Relaxed structures: Ca2Pt3PdSi4

One point defect at a time was put into Ca2Pt3PdSi4: Pd-on-Ca antisite; Pt vacancy (5-fold site); Si interstitial. The perfect cell has 30 atoms. Its lattice was held, and the atoms relaxed.

A neutral Pd-on-Ca antisite in Ca2Pt3PdSi4 (C222), 30-atom cell, relaxed in r2SCAN:
30
Lattice="4.2007 -4.2007 0 -4.1978 -8.3986 0 0 0 -9.8514" pbc="T T T"
Pt -2.054 -10.535 -9.773
Pd -4.185 -8.405 -9.765
Pt -2.15 -6.353 -9.782
Pt 2.122 -6.307 -9.84
Si -2.014 -8.452 -8.551
Si 2.052 -8.443 -8.57
Si 2.073 -4.236 -8.568
Pd -0.006 -9.792 -7.652
Ca -0.011 -2.133 -7.358
Ca 0.003 -6.314 -7.333
Pt -2.09 -8.457 -6.163
Pt -2.126 -4.258 -6.172
Pt 2.127 -4.196 -6.176
Si -0.003 -8.498 -4.929
Si -4.182 -8.406 -4.932
Si -2.154 -6.359 -4.935
Si 2.128 -6.322 -4.95
Si -0.008 -4.184 -4.946
Si 2.107 -2.141 -4.896
Pt -0.002 -6.326 -3.756
Pt -0.001 -2.111 -3.654
Pt -0.009 -10.543 -3.642
Ca -2.098 -8.423 -2.485
Ca -2.103 -4.216 -2.514
Ca 2.1 -4.23 -2.479
Si -0.002 -10.513 -1.264
Si -0.037 -6.291 -1.329
Si 0.047 -2.115 -1.231
Pd 0.033 -8.33 -0.107
Pd -0.039 -4.254 -0.014

A neutral Pd-on-Ca antisite in Ca2Pt3PdSi4 (C222), 30-atom cell, relaxed in PBEsol:
30
Lattice="4.1692 -4.1692 0 -4.1607 -8.33 0 0 0 -9.8612" pbc="T T T"
Pt 2.104 -6.257 -9.855
Pd -4.145 -8.332 -9.772
Pt -2.122 -6.295 -9.796
Pt 2.12 -2.122 -9.787
Si -1.994 -8.382 -8.554
Si 2.037 -8.371 -8.573
Si 2.061 -4.203 -8.565
Pd -0.009 -9.763 -7.669
Ca -0.01 -2.117 -7.365
Ca 0.006 -6.264 -7.346
Pt -2.063 -8.389 -6.178
Pt 2.053 -8.397 -6.19
Pt 2.118 -4.157 -6.186
Si 2.11 -6.274 -4.962
Si -0.008 -4.155 -4.959
Si 0.002 -8.425 -4.929
Si -4.14 -8.336 -4.935
Si -2.132 -6.306 -4.943
Si 2.095 -2.12 -4.898
Pt 0.001 -6.273 -3.749
Pt -0.003 -2.096 -3.656
Pt 0 -10.459 -3.633
Ca -2.076 -8.354 -2.484
Ca -2.084 -4.179 -2.513
Ca 2.084 -4.195 -2.483
Si 0.002 -10.432 -1.265
Si -0.031 -6.236 -1.332
Si 0.044 -2.092 -1.242
Pd 0.031 -8.27 -0.1
Pd -0.033 -4.211 -0.008

A neutral Pt vacancy (5-fold site) in Ca2Pt3PdSi4 (C222), 30-atom cell, relaxed in r2SCAN:
29
Lattice="4.2007 -4.2007 0 -4.1978 -8.3986 0 0 0 -9.8514" pbc="T T T"
Pt -2.052 -6.275 -9.849
Pt 2.054 -2.125 -9.849
Si -2.098 -8.399 -8.613
Si -2.073 -4.171 -8.541
Si 2.075 -4.229 -8.541
Ca 0.002 -10.499 -7.473
Ca 0.002 -6.3 -7.299
Ca 0 -2.1 -7.299
Pt -2.098 -8.399 -6.23
Pt 2.075 -8.426 -6.13
Pt 2.127 -4.175 -6.13
Si 0.036 -12.35 -4.856
Si -1.848 -10.467 -4.86
Si -0.031 -8.649 -4.856
Si -2.348 -6.332 -4.86
Si 2.101 -6.3 -4.911
Si 0.001 -4.2 -4.909
Pt -0.095 -6.399 -3.79
Pt 0.097 -2.001 -3.79
Ca 2.094 -8.411 -2.552
Ca 2.109 -4.19 -2.552
Ca -2.098 -8.399 -2.47
Si 0.034 -6.266 -1.362
Si -0.032 -2.134 -1.362
Si 0.002 -10.499 -1.091
Pd 0.032 -8.334 -0.008
Pt 2.101 -6.3 -0.031
Pd 0.001 -4.2 -0.026
Pd -0.03 -0.066 -0.008

A neutral Pt vacancy (5-fold site) in Ca2Pt3PdSi4 (C222), 30-atom cell, relaxed in PBEsol:
29
Lattice="4.1692 -4.1692 0 -4.1607 -8.33 0 0 0 -9.8612" pbc="T T T"
Si -2.078 -8.331 -8.597
Si 2.069 -4.189 -8.555
Si -2.063 -4.144 -8.555
Ca 0.007 -10.416 -7.469
Ca 0.003 -6.252 -7.312
Ca 0.003 -2.081 -7.312
Pt 2.065 -8.358 -6.152
Pt -2.078 -8.331 -6.21
Pt 2.11 -4.144 -6.152
Si 2.087 -6.251 -4.919
Si 0.003 -4.166 -4.917
Si 0.029 -12.25 -4.842
Si -1.827 -10.395 -4.846
Si -0.014 -8.582 -4.842
Si -2.328 -6.268 -4.846
Pt -0.087 -6.343 -3.783
Pt 0.093 -1.989 -3.783
Ca -2.078 -8.331 -2.481
Ca 2.085 -8.34 -2.549
Ca 2.09 -4.162 -2.549
Si 0.028 -6.224 -1.363
Si -0.023 -2.108 -1.363
Si 0.007 -10.416 -1.166
Pd 0.023 -8.286 -0.013
Pt 2.087 -6.251 -0.032
Pt -2.042 -6.232 -0.004
Pd 0.003 -4.166 -0.027
Pt 2.048 -2.101 -0.004
Pd -0.018 -0.047 -0.013

A neutral Si interstitial in Ca2Pt3PdSi4 (C222), 30-atom cell, relaxed in r2SCAN:
31
Lattice="4.2007 -4.2007 0 -4.1978 -8.3986 0 0 0 -9.8514" pbc="T T T"
Pt -2.229 -6.385 -9.778
Pt 1.976 -6.117 -9.754
Pd 4.148 -4.212 -9.767
Pt 2.024 -2.169 -9.766
Pd 0.053 -8.418 -9.742
Si 0.25 -4.143 -9.553
Si -2.128 -8.459 -8.568
Si -1.967 -4.183 -8.564
Si 2.239 -4.164 -8.284
Ca 0.038 -10.479 -7.302
Ca 0.028 -6.281 -7.299
Ca -0.005 -2.133 -7.233
Pt -2.059 -8.389 -6.22
Pt -2.087 -4.211 -6.13
Pt 2.108 -4.19 -5.948
Si -2.047 -10.411 -4.9
Si -4.074 -8.387 -4.932
Si -0.028 -8.393 -4.943
Si 2.064 -6.351 -4.858
Si -2.113 -6.328 -4.936
Si -0.043 -4.24 -4.797
Pt 0.035 -10.483 -3.659
Pt 0.04 -2.064 -3.708
Pt -0.083 -6.379 -3.646
Ca 2.49 -4.175 -2.598
Ca -2.12 -8.428 -2.405
Ca 1.702 -8.385 -2.449
Pd 0.022 -4.22 -2.029
Si -0.078 -10.503 -1.201
Si -0.069 -2.019 -1.213
Si -0.142 -6.391 -1.146

A neutral Si interstitial in Ca2Pt3PdSi4 (C222), 30-atom cell, relaxed in PBEsol:
31
Lattice="4.1692 -4.1692 0 -4.1607 -8.33 0 0 0 -9.8612" pbc="T T T"
Pd 0.036 -8.362 -9.751
Pt -2.203 -6.317 -9.782
Pt 1.962 -6.082 -9.769
Pd 4.12 -4.173 -9.782
Pt 2.015 -2.147 -9.778
Si 0.233 -4.112 -9.545
Si -2.112 -8.385 -8.563
Si -1.977 -4.14 -8.559
Si 2.237 -4.135 -8.292
Ca 0.042 -10.396 -7.304
Ca 0.028 -6.227 -7.308
Ca -0.001 -2.118 -7.248
Pt -2.04 -8.323 -6.223
Pt -2.067 -4.168 -6.142
Pt 2.092 -4.162 -5.966
Si -2.03 -10.336 -4.905
Si -4.046 -8.329 -4.935
Si -0.018 -8.322 -4.947
Si -2.087 -6.271 -4.947
Si 2.055 -6.296 -4.855
Si -0.035 -4.205 -4.806
Pt 0.044 -10.399 -3.668
Pt 0.042 -2.062 -3.694
Pt -0.079 -6.318 -3.641
Ca 2.479 -4.138 -2.608
Ca 1.699 -8.318 -2.46
Ca -2.102 -8.363 -2.415
Pd 0.037 -4.192 -2.001
Si -0.065 -10.42 -1.223
Si -0.143 -6.366 -1.164
Si -0.07 -1.988 -1.222
